Relaxed structures: InGaSSe

In InGaSSe, every In atom was replaced by Ag, Au or Tl. Each began in the structure of InGaSSe, and the atoms and the lattice relaxed within its symmetry.

InGaSSe (R3m), relaxed in r2SCAN+D4:
{"group": "R3m", "cell": {"a": 3.801, "c": 48.909}, "sites": [["Ga", "3a", 0, 0, 0.056], ["Ga", "3a", 0, 0, 0.5561], ["In", "3a", 0, 0, 0.0027], ["In", "3a", 0, 0, 0.5025], ["S", "3a", 0, 0, 0.8111], ["S", "3a", 0, 0, 0.9092], ["Se", "3a", 0, 0, 0.3076], ["Se", "3a", 0, 0, 0.4126]]}

AgGaSSe (R3m), unstable to distortion according to a learned potential, relaxed in r2SCAN+D3(BJ):
{"group": "R3m", "cell": {"a": 3.96, "c": 41.696}, "sites": [["Ag", "3a", 0, 0, 0.0023], ["Ag", "3a", 0, 0, 0.5063], ["Ga", "3a", 0, 0, 0.4453], ["Ga", "3a", 0, 0, 0.9422], ["S", "3a", 0, 0, 0.0917], ["S", "3a", 0, 0, 0.1795], ["Se", "3a", 0, 0, 0.583], ["Se", "3a", 0, 0, 0.692]]}

AgGaSSe (R3m), unstable to distortion according to a learned potential, relaxed in rVV10:
{"group": "R3m", "cell": {"a": 4.04, "c": 42.146}, "sites": [["Ag", "3a", 0, 0, 0.0029], ["Ag", "3a", 0, 0, 0.5064], ["Ga", "3a", 0, 0, 0.444], ["Ga", "3a", 0, 0, 0.9419], ["S", "3a", 0, 0, 0.09], ["S", "3a", 0, 0, 0.1811], ["Se", "3a", 0, 0, 0.5821], ["Se", "3a", 0, 0, 0.6939]]}

AgGaSSe (R3m), unstable to distortion according to a learned potential, relaxed in r2SCAN+D4:
{"group": "R3m", "cell": {"a": 3.963, "c": 41.834}, "sites": [["Ag", "3a", 0, 0, 0.4937], ["Ag", "3a", 0, 0, 0.9978], ["Ga", "3a", 0, 0, 0.0577], ["Ga", "3a", 0, 0, 0.5547], ["S", "3a", 0, 0, 0.8206], ["S", "3a", 0, 0, 0.9082], ["Se", "3a", 0, 0, 0.3082], ["Se", "3a", 0, 0, 0.4168]]}

AuGaSSe (R3m), unstable to distortion according to a learned potential, relaxed in r2SCAN+D3(BJ):
{"group": "R3m", "cell": {"a": 3.945, "c": 42.051}, "sites": [["Au", "3a", 0, 0, 0.0012], ["Au", "3a", 0, 0, 0.5053], ["Ga", "3a", 0, 0, 0.4461], ["Ga", "3a", 0, 0, 0.9428], ["S", "3a", 0, 0, 0.0925], ["S", "3a", 0, 0, 0.1806], ["Se", "3a", 0, 0, 0.5835], ["Se", "3a", 0, 0, 0.6905]]}

AuGaSSe (R3m), unstable to distortion according to a learned potential, relaxed in rVV10:
{"group": "R3m", "cell": {"a": 4.03, "c": 42.363}, "sites": [["Au", "3a", 0, 0, 0.4942], ["Au", "3a", 0, 0, 0.9983], ["Ga", "3a", 0, 0, 0.0578], ["Ga", "3a", 0, 0, 0.5549], ["S", "3a", 0, 0, 0.8182], ["S", "3a", 0, 0, 0.9088], ["Se", "3a", 0, 0, 0.3076], ["Se", "3a", 0, 0, 0.4178]]}

AuGaSSe (R3m), unstable to distortion according to a learned potential, relaxed in r2SCAN+D4:
{"group": "R3m", "cell": {"a": 3.948, "c": 42.264}, "sites": [["Au", "3a", 0, 0, 0.0011], ["Au", "3a", 0, 0, 0.5051], ["Ga", "3a", 0, 0, 0.4461], ["Ga", "3a", 0, 0, 0.943], ["S", "3a", 0, 0, 0.0926], ["S", "3a", 0, 0, 0.1805], ["Se", "3a", 0, 0, 0.5839], ["Se", "3a", 0, 0, 0.6902]]}

AuGaSSe (R3m), unstable to distortion according to a learned potential, relaxed in HSE06+D3(BJ):
{"group": "R3m", "cell": {"a": 3.968, "c": 40.155}, "sites": [["Au", "3a", 0, 0, 0.0019], ["Au", "3a", 0, 0, 0.5087], ["Ga", "3a", 0, 0, 0.4471], ["Ga", "3a", 0, 0, 0.941], ["S", "3a", 0, 0, 0.093], ["S", "3a", 0, 0, 0.1804], ["Se", "3a", 0, 0, 0.5812], ["Se", "3a", 0, 0, 0.6889]]}

TlGaSSe (R3m), relaxed in r2SCAN+D3(BJ):
{"group": "R3m", "cell": {"a": 3.832, "c": 48.358}, "sites": [["Ga", "3a", 0, 0, 0.057], ["Ga", "3a", 0, 0, 0.5572], ["S", "3a", 0, 0, 0.8089], ["S", "3a", 0, 0, 0.9097], ["Se", "3a", 0, 0, 0.3056], ["Se", "3a", 0, 0, 0.4132], ["Tl", "3a", 0, 0, 0.0031], ["Tl", "3a", 0, 0, 0.503]]}

TlGaSSe (R3m), relaxed in rVV10:
{"group": "R3m", "cell": {"a": 3.933, "c": 48.055}, "sites": [["Ga", "3a", 0, 0, 0.058], ["Ga", "3a", 0, 0, 0.5582], ["S", "3a", 0, 0, 0.8076], ["S", "3a", 0, 0, 0.911], ["Se", "3a", 0, 0, 0.304], ["Se", "3a", 0, 0, 0.4147], ["Tl", "3a", 0, 0, 0.0022], ["Tl", "3a", 0, 0, 0.5021]]}

TlGaSSe (R3m), relaxed in r2SCAN+D4:
{"group": "R3m", "cell": {"a": 3.837, "c": 48.568}, "sites": [["Ga", "3a", 0, 0, 0.0569], ["Ga", "3a", 0, 0, 0.5571], ["S", "3a", 0, 0, 0.8092], ["S", "3a", 0, 0, 0.9094], ["Se", "3a", 0, 0, 0.3059], ["Se", "3a", 0, 0, 0.413], ["Tl", "3a", 0, 0, 0.0032], ["Tl", "3a", 0, 0, 0.5031]]}

TlGaSSe (R3m), relaxed in HSE06+D3(BJ):
{"group": "R3m", "cell": {"a": 3.797, "c": 47.07}, "sites": [["Ga", "3a", 0, 0, 0.0575], ["Ga", "3a", 0, 0, 0.5578], ["S", "3a", 0, 0, 0.808], ["S", "3a", 0, 0, 0.9107], ["Se", "3a", 0, 0, 0.3044], ["Se", "3a", 0, 0, 0.4143], ["Tl", "3a", 0, 0, 0.0025], ["Tl", "3a", 0, 0, 0.5025]]}

AuGaSSe (R3m), held on the lattice of InGaSSe, relaxed in r2SCAN+D3(BJ):
{"group": "R3m", "cell": {"a": 3.798, "c": 48.656}, "sites": [["Au", "3a", 0, 0, 0.4964], ["Au", "3a", 0, 0, 0.9997], ["Ga", "3a", 0, 0, 0.4455], ["Ga", "3a", 0, 0, 0.9489], ["S", "3a", 0, 0, 0.0921], ["S", "3a", 0, 0, 0.1774], ["Se", "3a", 0, 0, 0.5921], ["Se", "3a", 0, 0, 0.6903]]}

AuGaSSe (R3m), held on the lattice of InGaSSe, relaxed in rVV10:
{"group": "R3m", "cell": {"a": 3.886, "c": 48.32}, "sites": [["Au", "3a", 0, 0, 0.0001], ["Au", "3a", 0, 0, 0.502], ["Ga", "3a", 0, 0, 0.0525], ["Ga", "3a", 0, 0, 0.5548], ["S", "3a", 0, 0, 0.8204], ["S", "3a", 0, 0, 0.9091], ["Se", "3a", 0, 0, 0.3085], ["Se", "3a", 0, 0, 0.4103]]}

AuGaSSe (R3m), held on the lattice of InGaSSe, relaxed in r2SCAN+D4:
{"group": "R3m", "cell": {"a": 3.802, "c": 48.893}, "sites": [["Au", "3a", 0, 0, 0.0009], ["Au", "3a", 0, 0, 0.495], ["Ga", "3a", 0, 0, 0.4444], ["Ga", "3a", 0, 0, 0.9503], ["S", "3a", 0, 0, 0.0911], ["S", "3a", 0, 0, 0.1758], ["Se", "3a", 0, 0, 0.5937], ["Se", "3a", 0, 0, 0.6912]]}

AuGaSSe (R3m), held on the lattice of InGaSSe, relaxed in HSE06+D3(BJ):
{"group": "R3m", "cell": {"a": 3.767, "c": 47.41}, "sites": [["Au", "3a", 0, 0, 0.0003], ["Au", "3a", 0, 0, 0.5021], ["Ga", "3a", 0, 0, 0.0526], ["Ga", "3a", 0, 0, 0.5543], ["S", "3a", 0, 0, 0.8208], ["S", "3a", 0, 0, 0.9083], ["Se", "3a", 0, 0, 0.3091], ["Se", "3a", 0, 0, 0.4102]]}
